Relaxed structures: HfV

In HfV, every V atom was replaced by Cr, Zr or Mo. Each began in the structure of HfV, and the atoms and the lattice relaxed within its symmetry.

HfCr (P-6m2), spin-polarized, unstable to distortion according to a learned potential, relaxed in PBEsol (VASP):
{"group": "P-6m2", "cell": {"a": 3.036, "c": 4.302}, "sites": [["Cr", "1a", 0, 0, 0], ["Hf", "1d", "1/3", "2/3", 0.5]]}

HfMo (P-6m2), unstable to distortion according to a learned potential, relaxed in PBEsol (VASP):
{"group": "P-6m2", "cell": {"a": 3.208, "c": 4.138}, "sites": [["Hf", "1d", "1/3", "2/3", 0.5], ["Mo", "1a", 0, 0, 0]]}

HfMo (P-6m2), held on the lattice of HfV, relaxed in PBEsol (VASP):
{"group": "P-6m2", "cell": {"a": 3.022, "c": 4.479}, "sites": [["Hf", "1d", "1/3", "2/3", 0.5], ["Mo", "1a", 0, 0, 0]]}
